Cubic MgZrPdAl from first principles

MgZrPdAl was built from MgZrPdZn (F-43m) by replacing Zn by Al.

Structure relaxed by r2SCAN in our DFT code. Relaxed separately: PBEsol (our DFT code).

Computing times, on virtual CPUs of a shared AMD EPYC server
Method | k-points | One run
r2SCAN (our DFT code) | 11×11×11 | 25 s on 1 CPU
PBEsol (our DFT code) | 11×11×11 | 22 s on 1 CPU
OFR2 (VASP) | 11×11×11 | not given
MS2 (VASP) | 11×11×11 | not given
HSE06 (our DFT code) | 9×9×9 | 40 s on 4 CPUs
HSEsol+SOC (our DFT code) | 9×9×9 | 79 s on 16 CPUs
PBEsol+DMFT (w2dynamics) | 16×16×16 | not given
One run is the wall time to compute the 4-atom cell from scratch, at fixed geometry with those k-points, plus any analysis of its bands, orbitals and charges, which differs between methods. DMFT's k-points and times are for primitive cells, which can have fewer atoms, and one run covers its bands and all the iterations of its loop.

The plasma energy is the unscreened one, from the bands' slopes on the Fermi surface, which was sampled on a fine grid of its own, and not on the k-mesh. It is not the plasmon's energy, which is shifted by transitions between bands. Among metals that have been measured, Drude fits to optical data mostly come within 10% of such values for simple and noble metals. They are up to about 40% lower for transition metals and their compounds, and lower still for strongly correlated ones. The product ρλ of resistivity and mean free path follows from the Fermi surface alone, which was sampled on a fine grid of its own, and not on the k-mesh. It assumes one mean free path λ for all electrons, and gives neither ρ nor λ by itself. The smaller it is, the less resistivity a thin film's or wire's surfaces add. As a guide to real films it is rough: among metals that have been measured, fits to resistivity against thickness match it for some, and are larger for most, at times tenfold.

data_MgZrPdAl
_symmetry_space_group_name_H-M 'F-43m'
_symmetry_Int_Tables_number 216
_cell_length_a 6.589
_cell_length_b 6.589
_cell_length_c 6.589
_cell_angle_alpha 90
_cell_angle_beta 90
_cell_angle_gamma 90
loop_
_atom_site_label
_atom_site_fract_x
_atom_site_fract_y
_atom_site_fract_z
Mg1 0 0 0
Al1 0.25 0.25 0.75
Zr1 0 0 0.5
Pd1 0.25 0.25 0.25

At 0 K, PBEsol finds an imaginary vibration in a supercell of 256 atoms, which may only come from too few k-points.

Property | Method and value
Formation energy (eV/atom) | r2SCAN gives −0.503, PBEsol gives −0.485
Volume per atom (Å³) | r2SCAN gives 17.88, PBEsol gives 17.54
Drude plasma energy (mean over directions), in eV | r2SCAN gives 4.61, PBEsol gives 4.49
Resistivity times mean free path, ρλ (mean over directions), in 10⁻¹⁶ Ω m² | r2SCAN gives 14.1, PBEsol gives 13.8

It has no band gap in r2SCAN, and the states at the Fermi level are mainly Zr d and Al p. It has none in HSE06 or HSEsol+SOC either. Dynamical mean-field theory (PBEsol+DMFT in w2dynamics; U = 5.1 eV and J = 0.7 eV on Pd d) describes the paramagnet at 600 K. Such results depend on U and J. The paramagnet is a Fermi liquid. It has a mass enhancement of 1.0 and no large unscreened d moment.